Relaxed structures: BiSbTe3

In BiSbTe3, every Te atom was replaced by S or Se. Each began in the structure of BiSbTe3, and the atoms and the lattice relaxed within its symmetry.

BiSbTe3 (Cm), unstable to distortion according to a learned potential, relaxed in PBE+D3(BJ) (VASP):
{"group": "Cm", "cell": {"a": 15.389, "b": 4.276, "c": 9.673, "beta": 94.16}, "sites": [["Bi", "2a", 0.2267, 0, 0.2039], ["Bi", "2a", 0.4767, 0.5, 0.2044], ["Sb", "2a", 0.0208, 0, 0.7883], ["Sb", "2a", 0.2698, 0.5, 0.8005], ["Te", "2a", 0.0751, 0.5, 0.3709], ["Te", "2a", 0.135, 0.5, 0.9918], ["Te", "2a", 0.1733, 0, 0.6297], ["Te", "2a", 0.3277, 0.5, 0.3824], ["Te", "2a", 0.3646, 0, 0], ["Te", "2a", 0.4304, 0, 0.6281]]}

BiSbSe3 (Cm), relaxed in PBE+D3(BJ) (VASP):
{"group": "Cm", "cell": {"a": 14.649, "b": 4.0, "c": 9.159, "beta": 93.93}, "sites": [["Bi", "2a", 0.2286, 0, 0.2102], ["Bi", "2a", 0.4755, 0.5, 0.201], ["Sb", "2a", 0.0193, 0, 0.7875], ["Sb", "2a", 0.2663, 0.5, 0.8004], ["Se", "2a", 0.0731, 0.5, 0.3591], ["Se", "2a", 0.1399, 0.5, 0.9926], ["Se", "2a", 0.1697, 0, 0.6369], ["Se", "2a", 0.3314, 0.5, 0.3787], ["Se", "2a", 0.3597, 0, 0.0018], ["Se", "2a", 0.4365, 0, 0.6319]]}
